Crystal record: NaCr4O8 (P1)

The starting structure is Materials Project mp-760012.

VASP relaxed the atoms and the lattice in PBE+U, with PBE PAW potentials (O, Na_pv, Cr_pv), a 520 eV cutoff, Gaussian smearing of 0.05 eV, U = 3.7 eV on Cr d and 8×8×8 k-points along the computed cell's own vectors. r2SCAN was run once at that geometry, with no U, from the same starting spins. Its potential for Cr has the 3p shell in the core. The spins are collinear and spin–orbit coupling is left out, so no moment has an orbital part. An atom's moment is the part within a sphere round it, so the atoms' moments needn't add up to the cell's. In a test, such moments on V to Ni lay typically 0.2 to 0.4 μB from measured ordered moments. In a test, a search of spin orders like the one below ended with antiparallel spins for three in four known antiferromagnets, and with parallel ones for seven in eight ferromagnets.

Computing times, on virtual CPUs of a shared server
Method | k-points | Work | Runs | Total CPU time
PBE+U (VASP) | 8×8×8 | 1 cell of 13 atoms, relaxed | 25 | 46 h
r2SCAN (VASP) | 8×8×8 | 1 cell of 13 atoms, fixed geometry | 1 | 3.2 h
A total includes any relaxation, mostly from another method's geometry, and further runs for band edges, spin states, other properties or references, whose cells and meshes can differ.

The PBE+U formation energy is against the pure elements, each relaxed by the same method but with no U on Cr. It includes the fitted corrections of Wang et al. (2021) that the Materials Project uses: −0.687 eV for each O and −1.999 eV for each Cr. In a test on known compounds, such values lay typically 0.05 eV per atom from measured enthalpies, and over 0.18 in one case of ten. It doesn't show whether the crystal is stable against other compounds.

The crystal is triclinic, P1 (No. 1), with a = 2.991 Å, b = 7.089 Å, c = 7.239 Å, α = 86.7°, β = 78.2°, γ = 78.4°. These and the sites are of the conventional cell, and the computed one has 13 atoms.

Element | Site | Position | Spin moment in PBE+U (μB) | Spin moment in r2SCAN (μB)
O | 1a | 0.8449, 0.9608, 0.3679 | −0.10 | −0.05
O | 1a | 0.8398, 0.7007, 0.6278 | −0.16 | −0.15
O | 1a | 0.1936, 0.6586, 0.9498 | −0.06 | −0.02
O | 1a | 0.5326, 0.6344, 0.3030 | −0.25 | −0.20
O | 1a | 0.4548, 0.3731, 0.7177 | −0.13 | −0.14
O | 1a | 0.7831, 0.3688, 0.0535 | −0.11 | −0.05
O | 1a | 0.1506, 0.3047, 0.3923 | −0.20 | −0.18
O | 1a | 0.1684, 0.0449, 0.6545 | −0.07 | −0.02
Na | 1a | 0.5748, 0.9527, 0.9236 | 0.00 | 0.00
Cr | 1a | 0.3528, 0.8185, 0.4888 | 2.46 | 2.40
Cr | 1a | 0.8238, 0.5131, 0.8234 | 2.35 | 2.36
Cr | 1a | 0.1556, 0.4971, 0.1866 | 2.78 | 2.58
Cr | 1a | 0.6720, 0.1884, 0.5204 | 2.41 | 2.37

Property | Method and value
Net spin moment of the 13-atom cell | PBE+U gives 9.00 μB, r2SCAN gives 8.99 μB
Formation energy | PBE+U gives −2.114 eV/atom
Volume | PBE+U gives 11.32 Å³ per atom

In PBE+U the state given has parallel spins, and a gap at the computed k-points. Its spins started with sizes of 4 μB on Cr. The crystal was first relaxed from a start with parallel spins, and two other patterns of signs were then tried at that geometry. The first state was taken further. The nearest other had antiparallel spins that cancel, and lay 101 meV per atom of Cr above it. An order that wasn't tried may lie lower. While the symmetry was kept, the lowest of these states had partly filled d levels and no gap. So it was relaxed again with no symmetry, which lets the d orbitals fill otherwise. That lowered it by 8 meV per atom, and gave the structure and values here. The orders weren't compared again. Any distortions of under 0.02 Å were then averaged out. The crystal started in the space group I4/m and ended in P1. That change may belong to this one state at 0 K, and need not be seen in a sample.